Relaxed structures: GaAl3P2As2

Biaxial strain was applied to GaAl3P2As2 in the (010) plane. Positive strain is tensile. Indices refer to the conventional cell of the ordered crystal (Amm2). On the tetragonal axes of the simpler crystal in which Al and Ga aren't told apart, (010) is of the type {100}. The atoms and the rest of the lattice relaxed, so that the only stress is the imposed one.

GaAl3P2As2 (Amm2), -0.8% biaxial strain in the (010) plane, relaxed in HSE06:
{"group": "Amm2", "cell": {"a": 3.914, "b": 7.924, "c": 11.06}, "sites": [["Al", "2a", 0, 0, 0.5042], ["Al", "4e", 0.5, 0.2499, 0.7452], ["As", "4d", 0, 0.2492, 0.3753], ["Ga", "2a", 0, 0, 0.0035], ["P", "2b", 0.5, 0, 0.1257], ["P", "2b", 0.5, 0, 0.6256]]}

GaAl3P2As2 (Amm2), -0.8% biaxial strain in the (010) plane, relaxed in PBEsol:
{"group": "Amm2", "cell": {"a": 3.906, "b": 7.912, "c": 11.035}, "sites": [["Al", "2a", 0, 0, 0.5043], ["Al", "4e", 0.5, 0.25, 0.7451], ["As", "4d", 0, 0.2496, 0.3755], ["Ga", "2a", 0, 0, 0.0035], ["P", "2b", 0.5, 0, 0.1253], ["P", "2b", 0.5, 0, 0.6257]]}

GaAl3P2As2 (Amm2), -0.8% biaxial strain in the (010) plane, relaxed in r2SCAN:
{"group": "Amm2", "cell": {"a": 3.911, "b": 7.918, "c": 11.052}, "sites": [["Al", "2a", 0, 0, 0.5041], ["Al", "4e", 0.5, 0.2498, 0.7454], ["As", "4d", 0, 0.2494, 0.3753], ["Ga", "2a", 0, 0, 0.0034], ["P", "2b", 0.5, 0, 0.1255], ["P", "2b", 0.5, 0, 0.6256]]}

GaAl3P2As2 (Amm2), -1.6% biaxial strain in the (010) plane, relaxed in HSE06:
{"group": "Amm2", "cell": {"a": 3.882, "b": 7.965, "c": 10.971}, "sites": [["Al", "2a", 0, 0, 0.5037], ["Al", "4e", 0.5, 0.2499, 0.7446], ["As", "4d", 0, 0.2493, 0.3758], ["Ga", "2a", 0, 0, 0.003], ["P", "2b", 0.5, 0, 0.1263], ["P", "2b", 0.5, 0, 0.6262]]}

GaAl3P2As2 (Amm2), -1.6% biaxial strain in the (010) plane, relaxed in PBEsol:
{"group": "Amm2", "cell": {"a": 3.875, "b": 7.956, "c": 10.946}, "sites": [["Al", "2a", 0, 0, 0.5037], ["Al", "4e", 0.5, 0.2499, 0.7445], ["As", "4d", 0, 0.2497, 0.376], ["Ga", "2a", 0, 0, 0.003], ["P", "2b", 0.5, 0, 0.1259], ["P", "2b", 0.5, 0, 0.6263]]}

GaAl3P2As2 (Amm2), -1.6% biaxial strain in the (010) plane, relaxed in r2SCAN:
{"group": "Amm2", "cell": {"a": 3.879, "b": 7.958, "c": 10.963}, "sites": [["Al", "2a", 0, 0, 0.5036], ["Al", "4e", 0.5, 0.2498, 0.7448], ["As", "4d", 0, 0.2495, 0.3758], ["Ga", "2a", 0, 0, 0.0029], ["P", "2b", 0.5, 0, 0.126], ["P", "2b", 0.5, 0, 0.6262]]}

GaAl3P2As2 (Amm2), -2.4% biaxial strain in the (010) plane, relaxed in HSE06:
{"group": "Amm2", "cell": {"a": 3.85, "b": 8.008, "c": 10.882}, "sites": [["Al", "2a", 0, 0, 0.5031], ["Al", "4e", 0.5, 0.2499, 0.744], ["As", "4d", 0, 0.2494, 0.3764], ["Ga", "2a", 0, 0, 0.0025], ["P", "2b", 0.5, 0, 0.1268], ["P", "2b", 0.5, 0, 0.6268]]}

GaAl3P2As2 (Amm2), -2.4% biaxial strain in the (010) plane, relaxed in PBEsol:
{"group": "Amm2", "cell": {"a": 3.843, "b": 8.002, "c": 10.857}, "sites": [["Al", "2a", 0, 0, 0.503], ["Al", "4e", 0.5, 0.2499, 0.7438], ["As", "4d", 0, 0.2498, 0.3767], ["Ga", "2a", 0, 0, 0.0025], ["P", "2b", 0.5, 0, 0.1265], ["P", "2b", 0.5, 0, 0.6269]]}

GaAl3P2As2 (Amm2), -2.4% biaxial strain in the (010) plane, relaxed in r2SCAN:
{"group": "Amm2", "cell": {"a": 3.848, "b": 8.001, "c": 10.874}, "sites": [["Al", "2a", 0, 0, 0.503], ["Al", "4e", 0.5, 0.2498, 0.7442], ["As", "4d", 0, 0.2496, 0.3764], ["Ga", "2a", 0, 0, 0.0024], ["P", "2b", 0.5, 0, 0.1266], ["P", "2b", 0.5, 0, 0.6267]]}

GaAl3P2As2 (Amm2), -2.4% biaxial strain in the (010) plane, other dimensions held, relaxed in HSE06:
{"group": "Amm2", "cell": {"a": 3.85, "b": 7.886, "c": 10.882}, "sites": [["Al", "2a", 0, 0, 0.5038], ["Al", "4e", 0.5, 0.25, 0.7446], ["As", "4d", 0, 0.2493, 0.3758], ["Ga", "2a", 0, 0, 0.003], ["P", "2b", 0.5, 0, 0.1262], ["P", "2b", 0.5, 0, 0.6262]]}

GaAl3P2As2 (Amm2), -2.4% biaxial strain in the (010) plane, other dimensions held, relaxed in PBEsol:
{"group": "Amm2", "cell": {"a": 3.843, "b": 7.871, "c": 10.857}, "sites": [["Al", "2a", 0, 0, 0.5038], ["Al", "4e", 0.5, 0.2499, 0.2445], ["As", "4d", 0, 0.2496, 0.376], ["Ga", "2a", 0, 0, 0.0031], ["P", "2b", 0.5, 0, 0.1257], ["P", "2b", 0.5, 0, 0.6264]]}

GaAl3P2As2 (Amm2), -2.4% biaxial strain in the (010) plane, other dimensions held, relaxed in r2SCAN:
{"group": "Amm2", "cell": {"a": 3.848, "b": 7.881, "c": 10.874}, "sites": [["Al", "2a", 0, 0, 0.5037], ["Al", "4e", 0.5, 0.2499, 0.7448], ["As", "4d", 0, 0.2494, 0.3759], ["Ga", "2a", 0, 0, 0.0029], ["P", "2b", 0.5, 0, 0.1259], ["P", "2b", 0.5, 0, 0.6262]]}
